Relaxed structures: CuO

Shear strain was applied to CuO between [110] and [001]. The strain is the decrease of the right angle between them, in hundredths of a radian. Only the atoms relaxed in the strained cells.

CuO (P42/mmc), +1.5% shear strain between [110] and [001], relaxed in PBE:
{"group": "C2/c", "cell": {"a": 4.171, "b": 4.171, "c": 5.151, "beta": 90.86}, "sites": [["Cu", "4c", 0.25, 0.25, 0], ["O", "4e", 0, 0.0037, 0.25]]}

CuO (P42/mmc), +3% shear strain between [110] and [001], relaxed in PBE:
{"group": "C2/c", "cell": {"a": 4.171, "b": 4.171, "c": 5.151, "beta": 91.72}, "sites": [["Cu", "4c", 0.25, 0.25, 0], ["O", "4e", 0, 0.0074, 0.25]]}

CuO (P42/mmc), +4.5% shear strain between [110] and [001], relaxed in PBE:
{"group": "C2/c", "cell": {"a": 4.172, "b": 4.171, "c": 5.152, "beta": 92.58}, "sites": [["Cu", "4d", 0.25, 0.25, 0.5], ["O", "4e", 0, 0.011, 0.75]]}
